Relaxed structures: Fe4CoAl2

In Fe4CoAl2, one Al atom in 8 was replaced by Hg or Pb. All runs used one cell of 28 atoms, in which the atoms and the lattice relaxed.

Hg substituting for Al in Fe4CoAl2 (R-3m), 1 in 8, spin-polarized, relaxed in PBEsol:
{"group": "R3m", "cell": {"a": 8.029, "c": 17.429}, "sites": [["Al", "3a", 0, 0, 0.2834], ["Al", "9b", 0.167, 0.334, 0.0485], ["Al", "9b", 0.1672, 0.3345, 0.6171], ["Co", "3a", 0, 0, 0.0013], ["Co", "9b", 0.0108, 0.5054, 0.998], ["Fe", "3a", 0, 0, 0.1406], ["Fe", "3a", 0, 0, 0.4317], ["Fe", "3a", 0, 0, 0.5634], ["Fe", "3a", 0, 0, 0.8662], ["Fe", "9b", 0.0036, 0.5018, 0.1397], ["Fe", "9b", 0.1668, 0.3337, 0.1931], ["Fe", "9b", 0.1673, 0.3346, 0.9002], ["Fe", "9b", 0.1717, 0.3433, 0.7688], ["Hg", "3a", 0, 0, 0.717]]}

Pb substituting for Al in Fe4CoAl2 (R-3m), 1 in 8, spin-polarized, relaxed in PBEsol:
{"group": "R3m", "cell": {"a": 8.018, "c": 17.532}, "sites": [["Al", "3a", 0, 0, 0.2842], ["Al", "9b", 0.1674, 0.3348, 0.0483], ["Al", "9b", 0.17, 0.3401, 0.6161], ["Co", "3a", 0, 0, 0.0029], ["Co", "9b", 0.0093, 0.5046, 0.9972], ["Fe", "3a", 0, 0, 0.1424], ["Fe", "3a", 0, 0, 0.432], ["Fe", "3a", 0, 0, 0.5639], ["Fe", "3a", 0, 0, 0.8656], ["Fe", "9b", 0.0057, 0.5028, 0.141], ["Fe", "9b", 0.1669, 0.3337, 0.1923], ["Fe", "9b", 0.1682, 0.3365, 0.9006], ["Fe", "9b", 0.1729, 0.3459, 0.7685], ["Pb", "3a", 0, 0, 0.7173]]}
